Relaxed structures: Cd4Zn2S3Se3

In Cd4Zn2S3Se3, one S atom in 9 (next to 1 Cd and 3 Zn) was replaced by As or Br. All runs used one cell of 36 atoms, in which the atoms and the lattice relaxed.

Cd4Zn2S3Se3 (P3m1), relaxed in r2SCAN (VASP):
{"group": "P3m1", "cell": {"a": 4.121, "c": 20.464}, "sites": [["Cd", "1b", "1/3", "2/3", 0.158], ["Cd", "1b", "1/3", "2/3", 0.8315], ["Cd", "1c", "2/3", "1/3", 0.3398], ["Cd", "1c", "2/3", "1/3", 0.6642], ["S", "1b", "1/3", "2/3", 0.0339], ["S", "1b", "1/3", "2/3", 0.3828], ["S", "1b", "1/3", "2/3", 0.7078], ["Se", "1c", "2/3", "1/3", 0.2107], ["Se", "1c", "2/3", "1/3", 0.5345], ["Se", "1c", "2/3", "1/3", 0.8833], ["Zn", "1b", "1/3", "2/3", 0.4966], ["Zn", "1c", "2/3", "1/3", 0.0029]]}

As substituting for S (next to 1 Cd and 3 Zn) in Cd4Zn2S3Se3 (P3m1), 1 in 9, spin-polarized, relaxed in r2SCAN (VASP):
{"group": "P31m", "cell": {"a": 7.153, "c": 20.485}, "sites": [["As", "1a", 0, 0, 0.0326], ["Cd", "1a", 0, 0, 0.1606], ["Cd", "1a", 0, 0, 0.8326], ["Cd", "2b", "1/3", "2/3", 0.1565], ["Cd", "2b", "1/3", "2/3", 0.8301], ["Cd", "3c", 0, 0.3319, 0.6639], ["Cd", "3c", 0, 0.3341, 0.3402], ["S", "1a", 0, 0, 0.3823], ["S", "1a", 0, 0, 0.7083], ["S", "2b", "1/3", "2/3", 0.0332], ["S", "2b", "1/3", "2/3", 0.3831], ["S", "2b", "1/3", "2/3", 0.7064], ["Se", "3c", 0, 0.3329, 0.5342], ["Se", "3c", 0, 0.336, 0.8829], ["Se", "3c", 0, 0.3367, 0.2113], ["Zn", "1a", 0, 0, 0.4961], ["Zn", "2b", "1/3", "2/3", 0.4968], ["Zn", "3c", 0, 0.3364, 0.0052]]}

As substituting for S (next to 1 Cd and 3 Zn) in Cd4Zn2S3Se3 (P3m1), 1 in 9, spin-polarized, relaxed in PBEsol (VASP):
{"group": "P31m", "cell": {"a": 7.099, "c": 20.326}, "sites": [["As", "1a", 0, 0, 0.0321], ["Cd", "1a", 0, 0, 0.1598], ["Cd", "1a", 0, 0, 0.8329], ["Cd", "2b", "1/3", "2/3", 0.1564], ["Cd", "2b", "1/3", "2/3", 0.8296], ["Cd", "3c", 0, 0.3314, 0.6642], ["Cd", "3c", 0, 0.3344, 0.3402], ["S", "1a", 0, 0, 0.3821], ["S", "1a", 0, 0, 0.7086], ["S", "2b", "1/3", "2/3", 0.0331], ["S", "2b", "1/3", "2/3", 0.3832], ["S", "2b", "1/3", "2/3", 0.7062], ["Se", "3c", 0, 0.3328, 0.5345], ["Se", "3c", 0, 0.3364, 0.2112], ["Se", "3c", 0, 0.3366, 0.8827], ["Zn", "1a", 0, 0, 0.4963], ["Zn", "2b", "1/3", "2/3", 0.4973], ["Zn", "3c", 0, 0.3373, 0.0053]]}

Br substituting for S (next to 1 Cd and 3 Zn) in Cd4Zn2S3Se3 (P3m1), 1 in 9, spin-polarized, relaxed in r2SCAN (VASP):
{"group": "P31m", "cell": {"a": 7.231, "c": 20.52}, "sites": [["Br", "1a", 0, 0, 0.0357], ["Cd", "1a", 0, 0, 0.1724], ["Cd", "1a", 0, 0, 0.8318], ["Cd", "2b", "1/3", "2/3", 0.1606], ["Cd", "2b", "1/3", "2/3", 0.827], ["Cd", "3c", 0, 0.3308, 0.6633], ["Cd", "3c", 0, 0.3352, 0.3435], ["S", "1a", 0, 0, 0.3821], ["S", "1a", 0, 0, 0.7081], ["S", "2b", "1/3", "2/3", 0.0349], ["S", "2b", "1/3", "2/3", 0.384], ["S", "2b", "1/3", "2/3", 0.7043], ["Se", "3c", 0, 0.3322, 0.5337], ["Se", "3c", 0, 0.3368, 0.8805], ["Se", "3c", 0, 0.3395, 0.2125], ["Zn", "1a", 0, 0, 0.4964], ["Zn", "2b", "1/3", "2/3", 0.4984], ["Zn", "3c", 0, 0.383, 0.9974]]}

Br substituting for S (next to 1 Cd and 3 Zn) in Cd4Zn2S3Se3 (P3m1), 1 in 9, spin-polarized, relaxed in PBEsol (VASP):
{"group": "P31m", "cell": {"a": 7.175, "c": 20.361}, "sites": [["Br", "1a", 0, 0, 0.0352], ["Cd", "1a", 0, 0, 0.1722], ["Cd", "1a", 0, 0, 0.8311], ["Cd", "2b", "1/3", "2/3", 0.1602], ["Cd", "2b", "1/3", "2/3", 0.8272], ["Cd", "3c", 0, 0.3313, 0.6636], ["Cd", "3c", 0, 0.3347, 0.3433], ["S", "1a", 0, 0, 0.3821], ["S", "1a", 0, 0, 0.7076], ["S", "2b", "1/3", "2/3", 0.0351], ["S", "2b", "1/3", "2/3", 0.3835], ["S", "2b", "1/3", "2/3", 0.7045], ["Se", "3c", 0, 0.3325, 0.5338], ["Se", "3c", 0, 0.3361, 0.8804], ["Se", "3c", 0, 0.3397, 0.2125], ["Zn", "1a", 0, 0, 0.4969], ["Zn", "2b", "1/3", "2/3", 0.4982], ["Zn", "3c", 0, 0.3784, 0.9982]]}
